Relaxed structures: Ti4Co7Ge6

In Ti4Co7Ge6, one Ti atom in 8 was replaced by Li, Ga or Re. All runs used one cell of 34 atoms, in which the atoms and the lattice relaxed.

Ti4Co7Ge6 (Im-3m), relaxed in vdW-DF3-opt2 (Quantum ESPRESSO):
{"group": "Im-3m", "cell": {"a": 7.585}, "sites": [["Co", "2a", 0, 0, 0], ["Co", "12d", 0, 0.25, 0.5], ["Ge", "12e", 0, 0, 0.3124], ["Ti", "8c", 0.25, 0.25, 0.25]]}

Ti4Co7Ge6 (Im-3m), relaxed in HSEsol (our DFT code):
{"group": "Im-3m", "cell": {"a": 7.491}, "sites": [["Co", "2a", 0, 0, 0], ["Co", "12d", 0, 0.25, 0.5], ["Ge", "12e", 0, 0, 0.3138], ["Ti", "8c", 0.25, 0.25, 0.25]]}

Li substituting for Ti in Ti4Co7Ge6 (Im-3m), 1 in 8, relaxed in r2SCAN (our DFT code):
{"group": "R-3m", "cell": {"a": 10.71, "c": 13.167}, "sites": [["Co", "6c", 0, 0, 0.2532], ["Co", "18f", 0, 0.2546, 0], ["Co", "18g", 0, 0.2508, 0.5], ["Ge", "18h", 0.1023, 0.2045, 0.1422], ["Ge", "18h", 0.1042, 0.2083, 0.6446], ["Li", "3a", 0, 0, 0], ["Ti", "3b", 0, 0, 0.5], ["Ti", "9d", 0, 0.5, 0.5], ["Ti", "9e", 0, 0.5, 0]]}

Li substituting for Ti in Ti4Co7Ge6 (Im-3m), 1 in 8, relaxed in PBEsol (our DFT code):
{"group": "R-3m", "cell": {"a": 10.662, "c": 13.121}, "sites": [["Co", "6c", 0, 0, 0.2536], ["Co", "18f", 0, 0.2541, 0], ["Co", "18g", 0, 0.251, 0.5], ["Ge", "18h", 0.1018, 0.2035, 0.1428], ["Ge", "18h", 0.104, 0.2079, 0.6448], ["Li", "3a", 0, 0, 0], ["Ti", "3b", 0, 0, 0.5], ["Ti", "9d", 0, 0.5, 0.5], ["Ti", "9e", 0, 0.5, 0]]}

Li substituting for Ti in Ti4Co7Ge6 (Im-3m), 1 in 8, relaxed in HSE06 (our DFT code):
{"group": "R-3m", "cell": {"a": 10.658, "c": 13.104}, "sites": [["Co", "6c", 0, 0, 0.253], ["Co", "18f", 0, 0.255, 0], ["Co", "18g", 0, 0.2509, 0.5], ["Ge", "18h", 0.1022, 0.2043, 0.1418], ["Ge", "18h", 0.1042, 0.2083, 0.6445], ["Li", "3a", 0, 0, 0], ["Ti", "3b", 0, 0, 0.5], ["Ti", "9d", 0, 0.5, 0.5], ["Ti", "9e", 0, 0.5, 0]]}

Li substituting for Ti in Ti4Co7Ge6 (Im-3m), 1 in 8, relaxed in HSEsol (our DFT code):
{"group": "R-3m", "cell": {"a": 10.566, "c": 12.996}, "sites": [["Co", "6c", 0, 0, 0.2532], ["Co", "18f", 0, 0.2547, 0], ["Co", "18g", 0, 0.2511, 0.5], ["Ge", "18h", 0.102, 0.2041, 0.1419], ["Ge", "18h", 0.1042, 0.2083, 0.6444], ["Li", "3a", 0, 0, 0], ["Ti", "3b", 0, 0, 0.5], ["Ti", "9d", 0, 0.5, 0.5], ["Ti", "9e", 0, 0.5, 0]]}

Ga substituting for Ti in Ti4Co7Ge6 (Im-3m), 1 in 8, relaxed in r2SCAN (our DFT code):
{"group": "R-3m", "cell": {"a": 10.692, "c": 13.269}, "sites": [["Co", "6c", 0, 0, 0.255], ["Co", "18f", 0, 0.2474, 0], ["Co", "18g", 0, 0.2513, 0.5], ["Ga", "3a", 0, 0, 0], ["Ge", "18h", 0.1038, 0.2075, 0.1477], ["Ge", "18h", 0.1056, 0.2112, 0.6444], ["Ti", "3b", 0, 0, 0.5], ["Ti", "9d", 0, 0.5, 0.5], ["Ti", "9e", 0, 0.5, 0]]}

Ga substituting for Ti in Ti4Co7Ge6 (Im-3m), 1 in 8, relaxed in PBEsol (our DFT code):
{"group": "R-3m", "cell": {"a": 10.651, "c": 13.216}, "sites": [["Co", "6c", 0, 0, 0.2551], ["Co", "18f", 0, 0.2472, 0], ["Co", "18g", 0, 0.2512, 0.5], ["Ga", "3a", 0, 0, 0], ["Ge", "18h", 0.1035, 0.2069, 0.1483], ["Ge", "18h", 0.1053, 0.2106, 0.6447], ["Ti", "3b", 0, 0, 0.5], ["Ti", "9d", 0, 0.5, 0.5], ["Ti", "9e", 0, 0.5, 0]]}

Ga substituting for Ti in Ti4Co7Ge6 (Im-3m), 1 in 8, relaxed in HSE06 (our DFT code):
{"group": "R-3m", "cell": {"a": 10.645, "c": 13.202}, "sites": [["Co", "6c", 0, 0, 0.2543], ["Co", "18f", 0, 0.2488, 0], ["Co", "18g", 0, 0.2515, 0.5], ["Ga", "3a", 0, 0, 0], ["Ge", "18h", 0.104, 0.208, 0.147], ["Ge", "18h", 0.1054, 0.2109, 0.6444], ["Ti", "3b", 0, 0, 0.5], ["Ti", "9d", 0, 0.5, 0.5], ["Ti", "9e", 0, 0.5, 0]]}

Ga substituting for Ti in Ti4Co7Ge6 (Im-3m), 1 in 8, relaxed in HSEsol (our DFT code):
{"group": "R-3m", "cell": {"a": 10.555, "c": 13.088}, "sites": [["Co", "6c", 0, 0, 0.2545], ["Co", "18f", 0, 0.2485, 0], ["Co", "18g", 0, 0.2516, 0.5], ["Ga", "3a", 0, 0, 0], ["Ge", "18h", 0.1038, 0.2077, 0.1471], ["Ge", "18h", 0.1054, 0.2109, 0.6444], ["Ti", "3b", 0, 0, 0.5], ["Ti", "9d", 0, 0.5, 0.5], ["Ti", "9e", 0, 0.5, 0]]}

Re substituting for Ti in Ti4Co7Ge6 (Im-3m), 1 in 8, relaxed in r2SCAN (our DFT code):
{"group": "R3m", "cell": {"a": 10.708, "c": 13.183}, "sites": [["Co", "3a", 0, 0, 0.5006], ["Co", "3a", 0, 0, 0.9929], ["Co", "18c", 0.0006, 0.2503, 0.247], ["Co", "18c", 0.0023, 0.252, 0.7474], ["Ge", "9b", 0.1051, 0.2102, 0.8918], ["Ge", "9b", 0.1056, 0.2113, 0.3956], ["Ge", "9b", 0.1982, 0.0991, 0.1073], ["Ge", "9b", 0.209, 0.1045, 0.603], ["Re", "3a", 0, 0, 0.2754], ["Ti", "3a", 0, 0, 0.7478], ["Ti", "9b", 0.167, 0.334, 0.0811], ["Ti", "9b", 0.168, 0.3359, 0.5854]]}

Re substituting for Ti in Ti4Co7Ge6 (Im-3m), 1 in 8, relaxed in PBEsol (our DFT code):
{"group": "R3m", "cell": {"a": 10.669, "c": 13.117}, "sites": [["Co", "3a", 0, 0, 0.4992], ["Co", "3a", 0, 0, 0.9927], ["Co", "18c", 0.0011, 0.2508, 0.2476], ["Co", "18c", 0.0021, 0.2519, 0.7478], ["Ge", "9b", 0.1048, 0.2096, 0.395], ["Ge", "9b", 0.1052, 0.2104, 0.8929], ["Ge", "9b", 0.1982, 0.0991, 0.1068], ["Ge", "9b", 0.2072, 0.1036, 0.6034], ["Re", "3a", 0, 0, 0.2673], ["Ti", "3a", 0, 0, 0.7506], ["Ti", "9b", 0.1674, 0.3348, 0.082], ["Ti", "9b", 0.168, 0.336, 0.5846]]}

Re substituting for Ti in Ti4Co7Ge6 (Im-3m), 1 in 8, relaxed in vdW-DF3-opt2 (Quantum ESPRESSO):
{"group": "R3m", "cell": {"a": 10.705, "c": 13.168}, "sites": [["Co", "3a", 0, 0, 0.4996], ["Co", "3a", 0, 0, 0.9918], ["Co", "18c", 0.0012, 0.2506, 0.2473], ["Co", "18c", 0.0023, 0.2521, 0.7475], ["Ge", "9b", 0.105, 0.2101, 0.3956], ["Ge", "9b", 0.1054, 0.2108, 0.8928], ["Ge", "9b", 0.1975, 0.0988, 0.1065], ["Ge", "9b", 0.2071, 0.1036, 0.6035], ["Re", "3a", 0, 0, 0.2693], ["Ti", "3a", 0, 0, 0.7507], ["Ti", "9b", 0.1675, 0.3349, 0.082], ["Ti", "9b", 0.1681, 0.3362, 0.5848]]}

Re substituting for Ti in Ti4Co7Ge6 (Im-3m), 1 in 8, relaxed in HSE06 (our DFT code):
{"group": "R3m", "cell": {"a": 10.653, "c": 13.133}, "sites": [["Co", "3a", 0, 0, 0.5027], ["Co", "3a", 0, 0, 0.9929], ["Co", "18c", 0.0003, 0.2513, 0.2476], ["Co", "18c", 0.0024, 0.2523, 0.7469], ["Ge", "9b", 0.1046, 0.2093, 0.8908], ["Ge", "9b", 0.105, 0.21, 0.3954], ["Ge", "9b", 0.197, 0.0985, 0.1091], ["Ge", "9b", 0.2099, 0.1049, 0.6028], ["Re", "3a", 0, 0, 0.2723], ["Ti", "3a", 0, 0, 0.7444], ["Ti", "9b", 0.0002, 0.5001, 0.747], ["Ti", "9b", 0.1678, 0.3356, 0.5871]]}

Re substituting for Ti in Ti4Co7Ge6 (Im-3m), 1 in 8, relaxed in HSEsol (our DFT code):
{"group": "R3m", "cell": {"a": 10.569, "c": 13.009}, "sites": [["Co", "3a", 0, 0, 0.5016], ["Co", "3a", 0, 0, 0.9935], ["Co", "18c", 0.0004, 0.2519, 0.2477], ["Co", "18c", 0.002, 0.2518, 0.7473], ["Ge", "9b", 0.1047, 0.2093, 0.8916], ["Ge", "9b", 0.1047, 0.2094, 0.3947], ["Ge", "9b", 0.1981, 0.099, 0.1088], ["Ge", "9b", 0.2091, 0.1045, 0.603], ["Re", "3a", 0, 0, 0.2689], ["Ti", "3a", 0, 0, 0.7459], ["Ti", "9b", 0.1668, 0.3335, 0.081], ["Ti", "9b", 0.1677, 0.3354, 0.5862]]}
